Trigonal InAuPdCu from first principles

InAuPdCu was built from InAuPdSn (P3m1; itself made from PdAuSn2 by substitution) by replacing Sn by Cu.

Structure relaxed by PBEsol in a DFT program. Relaxed separately: the machine-learned potential SevenNet-0.

Computing times, on virtual CPUs of a shared Intel Xeon (Granite Rapids) server
Method | k-points | One run
PBEsol | 11×11×7 | 71 s on 1 CPU
SevenNet-0 | n/a | under 1 s on 1 CPU
One run is the wall time to compute the 4-atom cell from scratch, at fixed geometry with those k-points, plus any analysis of its bands, orbitals and charges, which differs between methods.

A machine-learned potential finds that this structure, once disturbed, distorts and gains at least 152 meV per atom. The plasma energy is the unscreened one, from the bands' slopes on the Fermi surface, which was sampled on a fine grid of its own, and not on the k-mesh. It is not the plasmon's energy, which is shifted by transitions between bands. Among metals that have been measured, Drude fits to optical data mostly come within 10% of such values for simple and noble metals. They are up to about 40% lower for transition metals and their compounds, and lower still for strongly correlated ones. The mean over directions is a root mean square. Spin-orbit coupling can matter with Au: in tests on metals with 5d elements, it lowered the plasma energy by 5% typically and 17% at most. The product ρλ of resistivity and mean free path follows from the Fermi surface alone, which was sampled on a fine grid of its own, and not on the k-mesh. It assumes one mean free path λ for all electrons, and gives neither ρ nor λ by itself. The smaller it is, the less resistivity a thin film's or wire's surfaces add. As a guide to real films it is rough: among metals that have been measured, fits to resistivity against thickness match it for some, and are larger for most, at times tenfold. The mean over directions is a harmonic one. Spin-orbit coupling can matter with Au: in tests on W and Pt, it raised ρλ by 10 to 25%.

The crystal is trigonal (P3m1). Its primitive cell in JSON:
{"lattice_angstrom": [[3.9448, 0.0, 0.0], [-1.9724, 3.4163, 0.0], [0.0, 0.0, 5.4887]], "species": ["Pd", "In", "Cu", "Au"], "fractional": [[0.0, 0.0, 0.9913], [0.3333, 0.6667, 0.2314], [0.6667, 0.3333, 0.763], [0.0, 0.0, 0.5142]]}

At 0 K, PBEsol finds it unstable against strain.

Method | Formation energy (eV/atom) | Volume per atom (Å³) | Drude plasma energy (mean over directions), in eV | Resistivity times mean free path, ρλ (mean over directions), in 10⁻¹⁶ Ω m²
PBEsol | −0.028 | 18.49 | 6.34 | 11.3
SevenNet-0 | −0.093 | 19.56 | n/a | n/a

It has no band gap in PBEsol.